Relaxed structures: ScGaAlN3

A uniaxial stress strained ScGaAlN3 along [1-100]. Positive strain is tensile. The atoms and the rest of the lattice relaxed, so that the only stress is the imposed one.

ScGaAlN3 (P3m1), relaxed in r2SCAN (VASP):
{"group": "P3m1", "cell": {"a": 3.026, "c": 7.346}, "sites": [["Al", "1b", "1/3", "2/3", 0.162], ["Ga", "1c", "2/3", "1/3", 0.8386], ["N", "1a", 0, 0, 0.0083], ["N", "1b", "1/3", "2/3", 0.6777], ["N", "1c", "2/3", "1/3", 0.316], ["Sc", "1a", 0, 0, 0.4974]]}

ScGaAlN3 (P3m1), relaxed in OFR2 (VASP):
{"group": "P3m1", "cell": {"a": 3.026, "c": 7.328}, "sites": [["Al", "1b", "1/3", "2/3", 0.1626], ["Ga", "1c", "2/3", "1/3", 0.8378], ["N", "1a", 0, 0, 0.008], ["N", "1b", "1/3", "2/3", 0.6769], ["N", "1c", "2/3", "1/3", 0.3171], ["Sc", "1a", 0, 0, 0.4976]]}

ScGaAlN3 (P3m1), -1% uniaxial strain along [1-100], relaxed in r2SCAN (VASP):
{"group": "Cm", "cell": {"a": 5.19, "b": 3.037, "c": 7.355, "beta": 90.34}, "sites": [["Al", "2a", 0.3328, 0, 0.1619], ["Ga", "2a", 0.1678, 0.5, 0.8387], ["N", "2a", 0.165, 0.5, 0.3159], ["N", "2a", 0.3351, 0, 0.6778], ["N", "2a", 0.4993, 0.5, 0.0084], ["Sc", "2a", 0.5, 0.5, 0.4974]]}

ScGaAlN3 (P3m1), -1% uniaxial strain along [1-100], relaxed in PBEsol (VASP):
{"group": "Cm", "cell": {"a": 5.183, "b": 3.033, "c": 7.33, "beta": 90.32}, "sites": [["Al", "2a", 0.3328, 0, 0.1626], ["Ga", "2a", 0.1679, 0.5, 0.8376], ["N", "2a", 0.1651, 0.5, 0.3174], ["N", "2a", 0.3352, 0, 0.6766], ["N", "2a", 0.499, 0.5, 0.0082], ["Sc", "2a", 0, 0, 0.4975]]}

ScGaAlN3 (P3m1), -1% uniaxial strain along [1-100], relaxed in OFR2 (VASP):
{"group": "Cm", "cell": {"a": 5.189, "b": 3.036, "c": 7.338, "beta": 90.32}, "sites": [["Al", "2a", 0.3328, 0, 0.1625], ["Ga", "2a", 0.1678, 0.5, 0.8379], ["N", "2a", 0.1652, 0.5, 0.317], ["N", "2a", 0.3352, 0, 0.677], ["N", "2a", 0.499, 0.5, 0.008], ["Sc", "2a", 0.0001, 0, 0.4975]]}

ScGaAlN3 (P3m1), -0.5% uniaxial strain along [1-100], relaxed in r2SCAN (VASP):
{"group": "Cm", "cell": {"a": 5.216, "b": 3.032, "c": 7.351, "beta": 90.18}, "sites": [["Al", "2a", 0.3331, 0, 0.162], ["Ga", "2a", 0.1672, 0.5, 0.8386], ["N", "2a", 0.1658, 0.5, 0.3159], ["N", "2a", 0.3342, 0, 0.6777], ["N", "2a", 0.4996, 0.5, 0.0084], ["Sc", "2a", 0.5, 0.5, 0.4974]]}

ScGaAlN3 (P3m1), -0.5% uniaxial strain along [1-100], relaxed in PBEsol (VASP):
{"group": "Cm", "cell": {"a": 5.209, "b": 3.028, "c": 7.325, "beta": 90.17}, "sites": [["Al", "2a", 0.3331, 0, 0.1627], ["Ga", "2a", 0.1673, 0.5, 0.8376], ["N", "2a", 0.1659, 0.5, 0.3175], ["N", "2a", 0.3343, 0, 0.6766], ["N", "2a", 0.4995, 0.5, 0.0082], ["Sc", "2a", 0, 0, 0.4975]]}

ScGaAlN3 (P3m1), -0.5% uniaxial strain along [1-100], relaxed in OFR2 (VASP):
{"group": "Cm", "cell": {"a": 5.215, "b": 3.031, "c": 7.333, "beta": 90.17}, "sites": [["Al", "2a", 0.333, 0, 0.1625], ["Ga", "2a", 0.1672, 0.5, 0.8379], ["N", "2a", 0.1659, 0.5, 0.3171], ["N", "2a", 0.3343, 0, 0.6769], ["N", "2a", 0.4995, 0.5, 0.008], ["Sc", "2a", 0.0001, 0, 0.4976]]}

ScGaAlN3 (P3m1), +0.5% uniaxial strain along [1-100], relaxed in r2SCAN (VASP):
{"group": "Cm", "cell": {"a": 5.268, "b": 3.021, "c": 7.342, "beta": 90.2}, "sites": [["Al", "2a", 0.1664, 0.5, 0.162], ["Ga", "2a", 0.3341, 0, 0.8385], ["N", "2a", 0.1676, 0.5, 0.6777], ["N", "2a", 0.3324, 0, 0.3161], ["N", "2a", 0.4995, 0.5, 0.0084], ["Sc", "2a", 0.4999, 0.5, 0.4974]]}

ScGaAlN3 (P3m1), +0.5% uniaxial strain along [1-100], relaxed in PBEsol (VASP):
{"group": "Cm", "cell": {"a": 5.262, "b": 3.018, "c": 7.315, "beta": 90.18}, "sites": [["Al", "2a", 0.1664, 0.5, 0.1627], ["Ga", "2a", 0.3341, 0, 0.8375], ["N", "2a", 0.1676, 0.5, 0.6765], ["N", "2a", 0.3325, 0, 0.3176], ["N", "2a", 0.4994, 0.5, 0.0082], ["Sc", "2a", 0.5, 0.5, 0.4976]]}

ScGaAlN3 (P3m1), +0.5% uniaxial strain along [1-100], relaxed in OFR2 (VASP):
{"group": "Cm", "cell": {"a": 5.268, "b": 3.021, "c": 7.324, "beta": 90.18}, "sites": [["Al", "2a", 0.1664, 0.5, 0.1626], ["Ga", "2a", 0.334, 0, 0.8378], ["N", "2a", 0.1677, 0.5, 0.6768], ["N", "2a", 0.3325, 0, 0.3172], ["N", "2a", 0.4994, 0.5, 0.008], ["Sc", "2a", 0.0001, 0, 0.4976]]}

ScGaAlN3 (P3m1), +1% uniaxial strain along [1-100], relaxed in r2SCAN (VASP):
{"group": "Cm", "cell": {"a": 5.295, "b": 3.016, "c": 7.339, "beta": 90.41}, "sites": [["Al", "2a", 0.1662, 0.5, 0.1619], ["Ga", "2a", 0.3351, 0, 0.8384], ["N", "2a", 0.1686, 0.5, 0.6776], ["N", "2a", 0.3314, 0, 0.3162], ["N", "2a", 0.4989, 0.5, 0.0084], ["Sc", "2a", 0.4998, 0.5, 0.4974]]}

ScGaAlN3 (P3m1), +1% uniaxial strain along [1-100], relaxed in PBEsol (VASP):
{"group": "Cm", "cell": {"a": 5.288, "b": 3.013, "c": 7.311, "beta": 90.38}, "sites": [["Al", "2a", 0.1662, 0.5, 0.1627], ["Ga", "2a", 0.3348, 0, 0.8374], ["N", "2a", 0.1687, 0.5, 0.6764], ["N", "2a", 0.3317, 0, 0.3177], ["N", "2a", 0.4986, 0.5, 0.0082], ["Sc", "2a", 0.5, 0.5, 0.4975]]}

ScGaAlN3 (P3m1), +1% uniaxial strain along [1-100], relaxed in OFR2 (VASP):
{"group": "Cm", "cell": {"a": 5.294, "b": 3.016, "c": 7.32, "beta": 90.38}, "sites": [["Al", "2a", 0.1662, 0.5, 0.1626], ["Ga", "2a", 0.3347, 0, 0.8377], ["N", "2a", 0.1687, 0.5, 0.6768], ["N", "2a", 0.3317, 0, 0.3173], ["N", "2a", 0.4987, 0.5, 0.0081], ["Sc", "2a", 0.0001, 0, 0.4976]]}

ScGaAlN3 (P3m1), +1% uniaxial strain along [1-100], other dimensions held, relaxed in r2SCAN (VASP):
{"group": "Cm", "cell": {"a": 5.295, "b": 3.027, "c": 7.347, "beta": 90.0}, "sites": [["Al", "2a", 0.1665, 0.5, 0.838], ["Ga", "2a", 0.3342, 0, 0.1616], ["N", "2a", 0, 0, 0.9916], ["N", "2a", 0.1675, 0.5, 0.3224], ["N", "2a", 0.3321, 0, 0.6837], ["Sc", "2a", 0.4996, 0.5, 0.5026]]}

ScGaAlN3 (P3m1), +1% uniaxial strain along [1-100], other dimensions held, relaxed in PBEsol (VASP):
{"group": "Cm", "cell": {"a": 5.288, "b": 3.023, "c": 7.32, "beta": 90.0}, "sites": [["Al", "2a", 0.1665, 0.5, 0.8373], ["Ga", "2a", 0.3341, 0, 0.1626], ["N", "2a", 0.1675, 0.5, 0.3236], ["N", "2a", 0.3323, 0, 0.6822], ["N", "2a", 0.4999, 0.5, 0.9918], ["Sc", "2a", 0.4997, 0.5, 0.5024]]}

ScGaAlN3 (P3m1), +1% uniaxial strain along [1-100], other dimensions held, relaxed in OFR2 (VASP):
{"group": "Cm", "cell": {"a": 5.294, "b": 3.026, "c": 7.328, "beta": 90.0}, "sites": [["Al", "2a", 0.1665, 0.5, 0.8374], ["Ga", "2a", 0.334, 0, 0.1623], ["N", "2a", 0.1675, 0.5, 0.3233], ["N", "2a", 0.3323, 0, 0.6826], ["N", "2a", 0.4999, 0.5, 0.992], ["Sc", "2a", 0.4998, 0.5, 0.5024]]}
